Relaxed structures: WMoO6

In WMoO6, every W atom was replaced by Cr or Te. Each began in the structure of WMoO6, and the atoms and the lattice relaxed within its symmetry.

WMoO6 (P4/mmm), unstable to distortion according to a learned potential, relaxed in PBE (Quantum ESPRESSO):
{"group": "P4/mmm", "cell": {"a": 5.401, "c": 3.819}, "sites": [["Mo", "1c", 0.5, 0.5, 0], ["O", "1b", 0, 0, 0.5], ["O", "1d", 0.5, 0.5, 0.5], ["O", "4j", 0.2502, 0.2502, 0], ["W", "1a", 0, 0, 0]]}

CrMoO6 (P4/mmm), spin-polarized, unstable to distortion according to a learned potential, relaxed in PBE (Quantum ESPRESSO):
{"group": "P4/mmm", "cell": {"a": 5.244, "c": 3.739}, "sites": [["Cr", "1a", 0, 0, 0], ["Mo", "1c", 0.5, 0.5, 0], ["O", "1b", 0, 0, 0.5], ["O", "1d", 0.5, 0.5, 0.5], ["O", "4j", 0.2435, 0.2435, 0]]}

TeMoO6 (P4/mmm), unstable to distortion according to a learned potential, relaxed in PBE (Quantum ESPRESSO):
{"group": "P4/mmm", "cell": {"a": 5.406, "c": 3.824}, "sites": [["Mo", "1c", 0.5, 0.5, 0], ["O", "1b", 0, 0, 0.5], ["O", "1d", 0.5, 0.5, 0.5], ["O", "4j", 0.2519, 0.2519, 0], ["Te", "1a", 0, 0, 0]]}

CrMoO6 (P4/mmm), held on the lattice of WMoO6, spin-polarized, relaxed in PBE (Quantum ESPRESSO):
{"group": "P4/mmm", "cell": {"a": 5.401, "c": 3.819}, "sites": [["Cr", "1a", 0, 0, 0], ["Mo", "1c", 0.5, 0.5, 0], ["O", "1b", 0, 0, 0.5], ["O", "1d", 0.5, 0.5, 0.5], ["O", "4j", 0.2445, 0.2445, 0]]}
